Relaxed structures: HfO2

The amount of Zr in HfO2 was varied, by putting it in place of one Hf atom in cells of 48 and 24 atoms. In each cell the atoms and the lattice relaxed.

HfO2 (Pbca), relaxed in r2SCAN+D3(BJ)-ATM:
{"group": "Pbca", "cell": {"a": 5.158, "b": 5.281, "c": 10.125}, "sites": [["Hf", "8c", 0.0409, 0.6579, 0.8619], ["O", "8c", 0.17, 0.1658, 0.4668], ["O", "8c", 0.247, 0.0873, 0.2237]]}

Zr substituting for Hf in HfO2 (Pbca), 6.25% Zr, relaxed in r2SCAN:
48
Lattice="-5.1648 5.2952 -0.0006 -5.1648 -5.2952 -0.0008 5.1662 0.0003 10.1486" pbc="T T T"
O -6.05 -1.775 0.334
O -6.872 0.868 0.329
O -1.7 0.874 0.334
O -6.054 3.525 0.325
Hf -5.376 -3.481 1.4
Hf -7.538 -0.837 1.4
Hf -2.369 -0.832 1.401
Zr -5.378 1.808 1.397
O -3.888 -4.829 2.271
O -3.858 -2.184 2.271
O -3.877 0.458 2.284
O -3.851 3.118 2.279
O -6.438 -2.185 2.802
O -1.28 -2.176 2.805
O -6.476 0.457 2.806
O -1.3 0.467 2.801
Hf -2.795 -3.481 3.673
Hf -4.951 -0.836 3.675
Hf 0.214 -0.832 3.674
Hf -2.79 1.814 3.676
O -3.469 -1.779 4.741
O -4.278 0.87 4.741
O 0.888 0.869 4.741
O -3.468 3.516 4.744
O -1.695 -3.516 5.406
O -6.049 -0.87 5.408
O -0.885 -0.869 5.407
O -1.694 1.777 5.409
Hf -2.369 -1.814 6.473
Hf -5.376 0.835 6.472
Hf -0.21 0.833 6.476
Hf -2.37 3.481 6.475
O -3.859 -0.465 7.344
O 1.307 -0.465 7.348
O -3.888 2.183 7.345
O 1.278 2.182 7.342
O -1.305 -3.111 7.874
O -1.276 -0.464 7.875
O -1.305 2.183 7.876
O -1.276 4.832 7.874
Hf 0.213 -1.813 8.748
Hf -2.797 0.832 8.742
Hf 2.375 0.833 8.744
Hf 0.213 3.483 8.743
O 0.885 -3.517 9.812
O -3.47 -0.871 9.813
O 1.695 -0.866 9.817
O 0.889 1.782 9.805

Zr substituting for Hf in HfO2 (Pbca), 6.25% Zr, relaxed in PBE:
48
Lattice="-5.1975 5.3434 -0.0004 -5.1976 -5.3436 -0.0009 5.1988 0.0005 10.23" pbc="T T T"
O -6.106 -1.806 0.326
O -6.896 0.862 0.323
O -1.693 0.866 0.326
O -6.109 3.539 0.32
Hf -5.414 -3.506 1.41
Hf -7.582 -0.836 1.41
Hf -2.381 -0.833 1.411
Zr -5.417 1.832 1.407
O -3.911 -4.864 2.293
O -3.884 -2.195 2.294
O -3.903 0.473 2.305
O -3.878 3.154 2.301
O -6.48 -2.196 2.819
O -1.288 -2.189 2.821
O -6.515 0.471 2.823
O -1.308 0.479 2.818
Hf -2.816 -3.506 3.703
Hf -4.979 -0.835 3.705
Hf 0.219 -0.833 3.704
Hf -2.813 1.838 3.706
O -3.507 -1.81 4.789
O -4.289 0.863 4.789
O 0.91 0.862 4.789
O -3.507 3.534 4.791
O -1.689 -3.534 5.439
O -6.104 -0.864 5.441
O -0.907 -0.863 5.441
O -1.689 1.808 5.442
Hf -2.38 -1.838 6.524
Hf -5.414 0.835 6.523
Hf -0.216 0.834 6.526
Hf -2.381 3.506 6.525
O -3.884 -0.478 7.408
O 1.314 -0.478 7.411
O -3.911 2.194 7.409
O 1.287 2.193 7.407
O -1.312 -3.148 7.933
O -1.285 -0.477 7.934
O -1.312 2.194 7.934
O -1.285 4.867 7.933
Hf 0.218 -1.837 8.82
Hf -2.818 0.833 8.815
Hf 2.386 0.833 8.817
Hf 0.218 3.507 8.817
O 0.908 -3.534 9.902
O -3.508 -0.863 9.902
O 1.689 -0.859 9.905
O 0.911 1.813 9.898

Zr substituting for Hf in HfO2 (Pbca), 6.25% Zr, relaxed in r2SCAN+D3(BJ)-ATM:
48
Lattice="-5.1608 5.2827 -0.0006 -5.1608 -5.2827 -0.0007 5.1621 0.0002 10.13" pbc="T T T"
O -6.037 -1.762 0.337
O -6.876 0.874 0.333
O -1.707 0.88 0.338
O -6.041 3.525 0.329
Hf -5.371 -3.475 1.399
Hf -7.533 -0.837 1.398
Hf -2.367 -0.833 1.4
Zr -5.373 1.801 1.396
O -3.886 -4.82 2.264
O -3.854 -2.182 2.264
O -3.875 0.455 2.278
O -3.847 3.108 2.273
O -6.432 -2.182 2.799
O -1.278 -2.174 2.803
O -6.472 0.453 2.804
O -1.3 0.463 2.798
Hf -2.792 -3.476 3.665
Hf -4.948 -0.837 3.667
Hf 0.214 -0.833 3.666
Hf -2.788 1.807 3.668
O -3.458 -1.767 4.729
O -4.284 0.876 4.728
O 0.879 0.875 4.729
O -3.457 3.516 4.731
O -1.702 -3.516 5.4
O -6.036 -0.877 5.402
O -0.876 -0.875 5.401
O -1.701 1.765 5.403
Hf -2.367 -1.807 6.463
Hf -5.372 0.835 6.461
Hf -0.21 0.834 6.465
Hf -2.368 3.475 6.464
O -3.855 -0.462 7.328
O 1.307 -0.462 7.332
O -3.885 2.18 7.33
O 1.277 2.179 7.326
O -1.304 -3.102 7.862
O -1.274 -0.461 7.864
O -1.305 2.18 7.864
O -1.274 4.823 7.862
Hf 0.212 -1.806 8.731
Hf -2.795 0.833 8.726
Hf 2.374 0.833 8.728
Hf 0.212 3.477 8.726
O 0.876 -3.517 9.79
O -3.458 -0.878 9.79
O 1.702 -0.872 9.795
O 0.879 1.769 9.782

Zr substituting for Hf in HfO2 (Pbca), 12.5% Zr, relaxed in r2SCAN:
24
Lattice="5.1677 0.0001 0.0014 0.0001 5.2971 0.0002 0.0028 0.0004 10.1529" pbc="T T T"
O 3.456 0.872 0.332
O 4.278 3.529 0.329
Zr 4.956 1.809 1.401
Hf 2.795 4.462 1.404
O 1.288 0.46 2.285
O 1.316 3.117 2.281
O 3.861 0.459 2.808
O 3.891 3.118 2.809
Hf 2.376 1.815 3.679
Hf 0.216 4.462 3.678
O 0.889 0.869 4.745
O 1.697 3.515 4.749
O 3.474 1.779 5.411
O 4.284 4.427 5.413
Hf 4.958 0.835 6.478
Hf 2.799 3.482 6.478
O 1.28 2.183 7.345
O 1.308 4.831 7.35
O 3.863 2.185 7.88
O 3.892 4.834 7.879
Hf 2.373 0.832 8.745
Hf 0.214 3.485 8.749
O 0.888 1.783 9.808
O 1.695 4.429 9.821

Zr substituting for Hf in HfO2 (Pbca), 12.5% Zr, relaxed in PBE:
24
Lattice="5.1996 0.0001 0.0013 0.0001 5.3449 0.0004 0.0026 0.0008 10.2325" pbc="T T T"
O 3.499 0.865 0.325
O 4.288 3.543 0.323
Zr 4.981 1.833 1.41
Hf 2.816 4.51 1.414
O 1.296 0.475 2.305
O 1.321 3.154 2.302
O 3.887 0.473 2.824
O 3.914 3.153 2.824
Hf 2.386 1.839 3.708
Hf 0.221 4.51 3.707
O 0.911 0.863 4.792
O 1.691 3.533 4.795
O 3.512 1.81 5.443
O 4.293 4.482 5.445
Hf 4.985 0.835 6.527
Hf 2.819 3.506 6.527
O 1.289 2.193 7.41
O 1.315 4.866 7.413
O 3.888 2.196 7.937
O 3.914 4.869 7.937
Hf 2.384 0.833 8.816
Hf 0.219 3.508 8.821
O 0.912 1.814 9.9
O 1.689 4.485 9.908

Zr substituting for Hf in HfO2 (Pbca), 12.5% Zr, relaxed in r2SCAN+D3(BJ)-ATM:
24
Lattice="5.1637 0 0.0013 0.0001 5.2843 0.0001 0.0026 0.0002 10.1341" pbc="T T T"
O 3.444 0.88 0.336
O 4.285 3.53 0.332
Zr 4.952 1.802 1.399
Hf 2.792 4.449 1.402
O 1.287 0.456 2.279
O 1.315 3.107 2.274
O 3.857 0.455 2.806
O 3.888 3.108 2.806
Hf 2.374 1.808 3.671
Hf 0.216 4.448 3.671
O 0.88 0.875 4.732
O 1.704 3.515 4.736
O 3.463 1.767 5.405
O 4.289 4.408 5.407
Hf 4.955 0.835 6.467
Hf 2.796 3.476 6.467
O 1.278 2.18 7.329
O 1.307 4.822 7.334
O 3.859 2.181 7.867
O 3.889 4.825 7.867
Hf 2.372 0.832 8.728
Hf 0.214 3.479 8.732
O 0.878 1.769 9.785
O 1.703 4.409 9.798
